Crystal record: Mg3Cd5S5Te3 (P3m1)

This crystal was modelled from Mg3Zn5S5Te3 (P3m1; itself made from ZnS by substitution) by replacing Zn by Cd.

Structure relaxed by r2SCAN in our DFT code. Also run on that structure: the hybrid HSE06 (VASP).

Computing times, on virtual CPUs of a shared AMD EPYC server
Method | k-points | One run
r2SCAN (our DFT code) | 7×7×1 | 1.7 min on 1 CPU
r2SCAN+rVV10+SOC (our DFT code) | 7×7×1 | 65 s on 4 CPUs
TASK (GPAW) | 7×7×1 | not given
M06-2X (VASP) | 4×4×1 | not given
HSE06 (VASP) | 4×4×1 | not given
HSE06 (our DFT code) | 4×4×1 | 2.3 min on 2 CPUs
One run is the wall time to compute the 16-atom cell from scratch, at fixed geometry with those k-points, plus any analysis of its bands, orbitals and charges, which differs between methods.

Spin-orbit coupling is left out of the properties listed below, though the crystal holds Te. The formation energy's elemental references include the S8 molecule. For the thermal conductivity, force constants were fitted to randomly displaced supercells, with k-meshes of their own, for the phonons' Boltzmann equation with three-phonon, four-phonon and isotope scattering. The crystal is perfect, ordered and at its 0 K volume, and conduction and scattering by electrons are left out. With r2SCAN or PBEsol, half of about 90 measured crystals came within a fifth and nine in ten within a factor of 2, not counting the softest and most anharmonic, for which no value is given. Heat that tunnels between modes is added, by Wigner's formula. Where a gap was too narrow for Born charges, long-range dipole forces are left out, which in tests changed a value by up to about 10%. A random alloy can conduct several times less than an ordered one, and tens of times less if its masses differ widely. A learned potential lacks long-range dipole forces, and is typically 10 to 25% from DFT.

The crystal is trigonal (P3m1). Its primitive cell in extended XYZ format, in Å:
16
Lattice="4.302 0 0 -2.151 3.7256 0 0 0 27.9029" pbc="T T T"
Mg 0 2.484 7.18
Mg 2.151 1.242 10.219
Mg 2.151 1.242 24.641
S 0 2.484 3.293
S 2.151 1.242 6.578
S 0 2.484 9.617
S 2.151 1.242 12.67
S 0 2.484 15.952
Cd 0 2.484 0.751
Cd 2.151 1.242 4.023
Cd 0 2.484 13.393
Cd 2.151 1.242 16.681
Cd 0 2.484 20.73
Te 2.151 1.242 19.528
Te 0 2.484 23.547
Te 2.151 1.242 27.443

At 0 K, r2SCAN finds no imaginary vibration at the zone centre.

Property | r2SCAN | HSE06
Band gap (eV) | 0.53 | 0.96
Formation energy (eV/atom) | −0.949 | n/a
Volume per atom (Å³) | 27.95 | n/a
Mean lattice thermal conductivity at 300 K (W/(m K)) | 3.15 | n/a

In r2SCAN the gap is direct; the valence edge is mainly Te p. M06-2X typically makes a semiconductor's gap 2.3 eV too wide. The hybrid M06-2X in the program VASP disagrees on the band gap, giving 3.10 eV. Local-orbital PBEsol in the program CP2K disagrees on the band gap, giving 0.05 eV.